Relaxed structures: Ge2Sb4STe7

One point defect at a time was put into Ge2Sb4STe7: Sb vacancy (site 1 of 4); Te vacancy (site 2 of 7); H interstitial. The perfect cell has 42 atoms. Its lattice was held, and the atoms relaxed.

Ge2Sb4STe7 (Cm), relaxed in rVV10:
{"group": "Cm", "cell": {"a": 7.459, "b": 4.306, "c": 27.594, "beta": 95.17}, "sites": [["Ge", "2a", 0.2837, 0.5, 0.3514], ["Ge", "2a", 0.2873, 0, 0.865], ["S", "2a", 0.1471, 0.5, 0.9374], ["Sb", "2a", 0.2112, 0.5, 0.1347], ["Sb", "2a", 0.2162, 0, 0.6478], ["Sb", "2a", 0.4937, 0.5, 0.985], ["Sb", "2a", 0.4996, 0, 0.4983], ["Te", "2a", 0.0656, 0, 0.198], ["Te", "2a", 0.0701, 0.5, 0.7108], ["Te", "2a", 0.1451, 0, 0.4333], ["Te", "2a", 0.3527, 0, 0.0568], ["Te", "2a", 0.3571, 0.5, 0.5704], ["Te", "2a", 0.4335, 0, 0.2988], ["Te", "2a", 0.4372, 0.5, 0.8122]]}

A neutral Sb vacancy (site 1 of 4) in Ge2Sb4STe7 (Cm), 42-atom cell, relaxed in rVV10:
41
Lattice="-6.4594 3.7293 0 0 7.4586 0 -2.1531 -1.2431 -27.4821" pbc="T T T"
Te -2.159 1.235 -25.981
Te -6.469 8.701 -25.981
Te -4.311 4.97 -25.826
Sb -6.418 3.753 -23.723
Sb -2.197 3.757 -23.724
Sb -4.304 7.407 -23.724
Te -4.306 2.49 -21.981
Te -6.456 6.214 -21.981
Te -2.162 6.211 -21.975
Te -2.152 1.238 -19.244
Te -4.3 4.976 -19.22
Te -6.463 8.705 -19.244
Ge -6.485 3.715 -17.75
Ge -2.151 3.754 -17.743
Ge -4.284 7.448 -17.743
Te -4.303 2.494 -15.612
Te -6.451 6.215 -15.612
Te -2.152 6.216 -15.637
Sb -2.146 1.285 -13.72
Sb -4.338 4.954 -13.725
Sb -6.42 8.687 -13.72
Te -6.492 3.711 -11.872
Te -2.142 3.765 -11.87
Te -4.27 7.45 -11.87
Sb -4.294 2.489 -9.5
Sb -6.451 6.224 -9.5
Te -2.14 1.172 -8.017
Te -4.234 5.014 -8.004
Te -6.514 8.748 -8.017
Te -6.489 3.712 -5.24
Te -2.163 3.754 -5.233
Te -4.29 7.437 -5.233
Ge -4.315 2.486 -3.782
Ge -6.464 6.208 -3.782
Ge -2.157 6.213 -3.822
S -2.167 1.379 -1.776
S -4.434 4.899 -1.784
S -6.348 8.622 -1.776
Sb -2.151 3.669 -0.424
Sb -6.409 3.758 -0.428
Sb -4.357 7.491 -0.424

A neutral Te vacancy (site 2 of 7) in Ge2Sb4STe7 (Cm), 42-atom cell, relaxed in rVV10:
41
Lattice="-6.4594 3.7293 0 0 7.4586 0 -2.1531 -1.2431 -27.4821" pbc="T T T"
Te -2.149 1.249 -25.935
Te -4.308 4.965 -25.945
Te -6.379 8.66 -25.619
Sb -6.769 3.452 -23.563
Sb -2.053 4.149 -23.572
Sb -4.361 7.509 -23.631
Te -4.38 2.55 -22.042
Te -6.549 6.259 -22.047
Te -2.185 1.218 -19.341
Te -4.304 5.007 -19.341
Te -6.5 8.722 -19.289
Ge -2.181 3.718 -17.888
Ge -6.47 3.755 -17.884
Ge -4.333 7.473 -17.878
Te -4.315 2.485 -15.6
Te -6.471 6.209 -15.601
Te -2.157 6.213 -15.599
Sb -2.157 1.239 -13.815
Sb -4.311 4.967 -13.807
Sb -6.466 8.698 -13.817
Te -6.461 3.723 -11.814
Te -2.156 3.724 -11.814
Te -4.308 7.452 -11.81
Sb -4.303 2.477 -9.681
Sb -6.453 6.208 -9.688
Sb -2.152 6.206 -9.694
Te -2.144 1.232 -7.955
Te -4.301 4.966 -7.952
Te -6.456 8.692 -7.952
Te -6.385 3.69 -5.175
Te -2.145 3.683 -5.166
Te -4.281 7.477 -5.164
Ge -4.27 2.469 -3.727
Ge -6.413 6.191 -3.706
Ge -2.099 6.189 -3.696
S -0.187 4.847 -1.775
S -4.248 5.189 -1.752
S -2.009 1.121 -1.737
Sb -2.057 3.804 -0.431
Sb -4.279 7.358 -0.432
Sb -0.143 0.086 -0.284

A neutral H interstitial in Ge2Sb4STe7 (Cm), 42-atom cell, relaxed in rVV10:
43
Lattice="-6.4594 3.7293 0 0 7.4586 0 -2.1531 -1.2431 -27.4821" pbc="T T T"
Te -2.148 1.243 -25.991
Te -6.457 8.706 -25.991
Te -4.306 4.973 -25.763
Sb -6.424 3.749 -23.751
Sb -2.218 3.749 -23.732
Sb -4.321 7.392 -23.732
Te -4.308 2.501 -22.016
Te -6.447 6.207 -22.016
Te -2.16 6.211 -22.006
Te -2.148 1.246 -19.285
Te -4.304 4.974 -19.264
Te -6.454 8.705 -19.285
Ge -6.457 3.731 -17.83
Ge -2.146 3.74 -17.837
Ge -4.293 7.459 -17.837
Te -4.309 2.486 -15.617
Te -6.461 6.213 -15.617
Te -2.155 6.214 -15.622
Sb -2.151 1.245 -13.841
Sb -4.309 4.971 -13.846
Sb -6.457 8.702 -13.841
Te -6.462 3.728 -11.853
Te -2.149 3.735 -11.85
Te -4.3 7.459 -11.85
Sb -4.306 2.486 -9.756
Sb -6.46 6.216 -9.756
Sb -2.154 6.215 -9.748
Te -2.149 1.251 -8.025
Te -4.304 4.973 -8.023
Te -6.451 8.702 -8.025
Te -6.432 3.745 -5.178
Te -2.148 3.692 -5.169
Te -4.337 7.482 -5.169
Ge -2.152 6.216 -4.23
Ge -4.302 2.492 -3.555
Ge -6.452 6.217 -3.555
H -2.136 6.225 -2.657
S -2.169 1.471 -1.764
S -4.508 4.856 -1.765
S -6.27 8.574 -1.764
Sb -6.426 3.749 -0.408
Sb -2.162 3.682 -0.393
Sb -4.352 7.475 -0.393
